Crystal record: LiAg4H5 (I4/m)

LiAg4H5 was built from LiTl4F5 (I4/m) by replacing Tl by Ag, then replacing F by H.

How was it computed?
r2SCAN: meta-GGA DFT, gave the structure
PBEsol: plane-wave DFT, relaxed for itself
SevenNet-l3i5: machine-learned potential, relaxed for itself

Computing times, on virtual CPUs of a shared Intel Xeon server
Method | k-points | One run
r2SCAN | 8×8×8 | 2.7 min on 1 CPU
PBEsol | 8×8×8 | 98 s on 1 CPU
HSE06 | 8×8×8 | 90 s on 8 CPUs
SevenNet-l3i5 | n/a | 2 s on 1 CPU
One run is the wall time to compute the 10-atom cell from scratch, at fixed geometry with those k-points, plus any analysis of its bands, orbitals and charges, which differs between methods.

An atom moved by 1.6 Å as the cell relaxed, so its bonds may not be those that it was built with. The cell's proportions changed by 27% as it relaxed. The density of states is a broadened average over interpolated bands, and can be 20% or more from the value at the Fermi level itself.

Where are the atoms?
The crystal is tetragonal (I4/m). Its primitive cell in extended XYZ format, in Å:
10
Lattice="-3.8953 3.8953 1.7892 3.8953 -3.8953 1.7892 3.8953 3.8953 -1.7892" pbc="T T T"
Li 0 0 0
H 0 0 1.789
H -1.811 3.346 1.789
H 5.706 0.549 0
H 3.346 1.811 1.789
H 0.549 2.084 0
Ag 4.051 1.647 0
Ag -0.156 2.248 1.789
Ag 1.647 3.739 0
Ag 2.248 0.156 1.789

What does the calculation predict?
Property | r2SCAN | PBEsol | SevenNet-l3i5
Formation energy (eV/atom) | 0.152 | 0.121 | 0.164
Volume per atom (Å³) | 10.86 | 10.31 | 10.77
Bulk modulus (GPa) | n/a | 68 | 73
Density of states at E_F (states/eV per atom) | 0.02 | 0.07 | n/a
Shear modulus (GPa) | n/a | 19 | 14
Debye temperature from elasticity (K) | n/a | 253 | 221

It has no band gap in r2SCAN.

What is known of its stability?
At 0 K, r2SCAN finds it unstable, with imaginary vibration at the zone centre (down to 115i cm⁻¹), though PBEsol finds no imaginary vibration at the zone centre. In r2SCAN it is unstable against its elements.